Relaxed structures: YNi5

One point defect at a time was put into YNi5: Ni vacancy (8-fold site); Y-on-Ni antisite (6-fold site). The perfect cell has 36 atoms. Its lattice was held, and the atoms relaxed.

YNi5 (P6/mmm), spin-polarized, relaxed in PBE:
{"group": "P6/mmm", "cell": {"a": 4.888, "c": 3.961}, "sites": [["Ni", "2c", "1/3", "2/3", 0], ["Ni", "3g", 0, 0.5, 0.5], ["Y", "1a", 0, 0, 0]]}

A neutral Ni vacancy (8-fold site) in YNi5 (P6/mmm), 36-atom cell, spin-polarized, relaxed in PBE:
{"group": "Cmmm", "cell": {"a": 8.466, "b": 14.663, "c": 7.921}, "sites": [["Ni", "2b", 0, 0.5, 0], ["Ni", "4e", 0.25, 0.25, 0], ["Ni", "4f", 0.25, 0.25, 0.5], ["Ni", "4i", 0, 0.1657, 0], ["Ni", "4j", 0, 0.1656, 0.5], ["Ni", "8o", 0.162, 0.5, 0.2539], ["Ni", "8p", 0.2486, 0.4172, 0], ["Ni", "8q", 0.2495, 0.4181, 0.5], ["Ni", "16r", 0.1688, 0.1654, 0.2498], ["Y", "4k", 0, 0, 0.2495], ["Y", "8n", 0, 0.3316, 0.2487]]}

A neutral Y-on-Ni antisite (6-fold site) in YNi5 (P6/mmm), 36-atom cell, spin-polarized, relaxed in PBE:
{"group": "P-62m", "cell": {"a": 8.466, "c": 7.921}, "sites": [["Ni", "1b", 0, 0, 0.5], ["Ni", "2c", "1/3", "2/3", 0], ["Ni", "2d", "1/3", "2/3", 0.5], ["Ni", "3f", 0, 0.324, 0], ["Ni", "3g", 0, 0.3527, 0.5], ["Ni", "6i", 0, 0.1729, 0.2672], ["Ni", "12l", 0.168, 0.5001, 0.2486], ["Y", "1a", 0, 0, 0], ["Y", "3f", 0, 0.6405, 0], ["Y", "3g", 0, 0.6711, 0.5]]}
